Relaxed structures: In4NPAs2

One point defect at a time was put into In4NPAs2: P vacancy; In vacancy (next to 1 N); As vacancy (site 1 of 2). The perfect cell has 32 atoms. Its lattice was held, and the atoms relaxed.

A neutral P vacancy in In4NPAs2 (R3m), 32-atom cell, relaxed in r2SCAN:
{"group": "R3m", "cell": {"a": 8.179, "c": 40.389}, "sites": [["As", "3a", 0, 0, 0.6912], ["As", "3a", 0, 0, 0.9377], ["As", "9b", 0.0262, 0.5131, 0.9347], ["As", "9b", 0.1669, 0.3339, 0.0277], ["In", "3a", 0, 0, 0.0024], ["In", "3a", 0, 0, 0.2282], ["In", "3a", 0, 0, 0.4925], ["In", "3a", 0, 0, 0.7586], ["In", "9b", 0.0006, 0.5003, 0.7601], ["In", "9b", 0.0068, 0.5034, 0.0005], ["In", "9b", 0.0069, 0.5034, 0.2479], ["In", "9b", 0.007, 0.5035, 0.4936], ["N", "3a", 0, 0, 0.4393], ["N", "9b", 0.1713, 0.3425, 0.774], ["P", "9b", 0.004, 0.502, 0.1842]]}

A neutral P vacancy in In4NPAs2 (R3m), 32-atom cell, relaxed in PBEsol:
{"group": "R3m", "cell": {"a": 8.134, "c": 40.344}, "sites": [["As", "3a", 0, 0, 0.0624], ["As", "3a", 0, 0, 0.309], ["As", "9b", 0.0009, 0.5004, 0.3053], ["As", "9b", 0.1845, 0.3689, 0.3991], ["In", "3a", 0, 0, 0.2408], ["In", "3a", 0, 0, 0.5072], ["In", "3a", 0, 0, 0.7762], ["In", "3a", 0, 0, 0.9979], ["In", "9b", 0.1668, 0.3337, 0.5726], ["In", "9b", 0.1691, 0.3382, 0.8393], ["In", "9b", 0.1703, 0.3407, 0.3333], ["In", "9b", 0.1717, 0.3435, 0.0852], ["N", "3a", 0, 0, 0.5605], ["N", "9b", 0.008, 0.504, 0.559], ["P", "9b", 0.1687, 0.3373, 0.1487]]}

A neutral In vacancy (next to 1 N) in In4NPAs2 (R3m), 32-atom cell, relaxed in r2SCAN:
{"group": "R3m", "cell": {"a": 8.179, "c": 40.389}, "sites": [["As", "3a", 0, 0, 0.1948], ["As", "3a", 0, 0, 0.4354], ["As", "9b", 0.0029, 0.5015, 0.1949], ["As", "9b", 0.168, 0.336, 0.7705], ["In", "3a", 0, 0, 0.261], ["In", "3a", 0, 0, 0.5005], ["In", "3a", 0, 0, 0.7447], ["In", "9b", 0.0013, 0.5007, 0.5021], ["In", "9b", 0.0026, 0.5013, 0.7418], ["In", "9b", 0.0062, 0.5031, 0.9941], ["In", "9b", 0.1732, 0.3463, 0.5953], ["N", "3a", 0, 0, 0.9332], ["N", "9b", 0.0036, 0.5018, 0.9402], ["P", "3a", 0, 0, 0.6821], ["P", "9b", 0.0287, 0.5144, 0.6798]]}

A neutral In vacancy (next to 1 N) in In4NPAs2 (R3m), 32-atom cell, relaxed in PBEsol:
{"group": "R3m", "cell": {"a": 8.134, "c": 40.344}, "sites": [["As", "3a", 0, 0, 0.5656], ["As", "3a", 0, 0, 0.8047], ["As", "9b", 0.0043, 0.5022, 0.5628], ["As", "9b", 0.1689, 0.3378, 0.138], ["In", "3a", 0, 0, 0.2553], ["In", "3a", 0, 0, 0.5005], ["In", "3a", 0, 0, 0.7384], ["In", "9b", 0.012, 0.506, 0.7373], ["In", "9b", 0.1676, 0.3351, 0.8313], ["In", "9b", 0.1685, 0.3371, 0.5927], ["In", "9b", 0.1713, 0.3426, 0.3386], ["N", "3a", 0, 0, 0.0666], ["N", "9b", 0.1682, 0.3365, 0.3927], ["P", "3a", 0, 0, 0.3176], ["P", "9b", 0.1879, 0.3758, 0.6545]]}

A neutral As vacancy (site 1 of 2) in In4NPAs2 (R3m), 32-atom cell, relaxed in r2SCAN:
{"group": "R3m", "cell": {"a": 8.179, "c": 40.389}, "sites": [["As", "3a", 0, 0, 0.9373], ["As", "9b", 0.169, 0.3379, 0.2708], ["As", "9b", 0.1699, 0.3399, 0.0259], ["In", "3a", 0, 0, 0.003], ["In", "3a", 0, 0, 0.247], ["In", "3a", 0, 0, 0.4921], ["In", "3a", 0, 0, 0.764], ["In", "9b", 0.1673, 0.3347, 0.5777], ["In", "9b", 0.1677, 0.3354, 0.8256], ["In", "9b", 0.1686, 0.3373, 0.0916], ["In", "9b", 0.1868, 0.3735, 0.3361], ["N", "3a", 0, 0, 0.4384], ["N", "9b", 0.0035, 0.5018, 0.438], ["P", "3a", 0, 0, 0.1828], ["P", "9b", 0.1668, 0.3337, 0.5148]]}

A neutral As vacancy (site 1 of 2) in In4NPAs2 (R3m), 32-atom cell, relaxed in PBEsol:
{"group": "R3m", "cell": {"a": 8.134, "c": 40.344}, "sites": [["As", "3a", 0, 0, 0.0622], ["As", "9b", 0.0055, 0.5028, 0.0623], ["As", "9b", 0.0087, 0.5044, 0.3073], ["In", "3a", 0, 0, 0.2363], ["In", "3a", 0, 0, 0.5082], ["In", "3a", 0, 0, 0.7531], ["In", "3a", 0, 0, 0.9964], ["In", "9b", 0.0019, 0.5009, 0.7561], ["In", "9b", 0.0026, 0.5013, 0.508], ["In", "9b", 0.0027, 0.5013, 0.2417], ["In", "9b", 0.0452, 0.5226, 0.997], ["N", "3a", 0, 0, 0.5617], ["N", "9b", 0.1675, 0.3349, 0.8955], ["P", "3a", 0, 0, 0.8169], ["P", "9b", 0.0005, 0.5003, 0.8186]]}
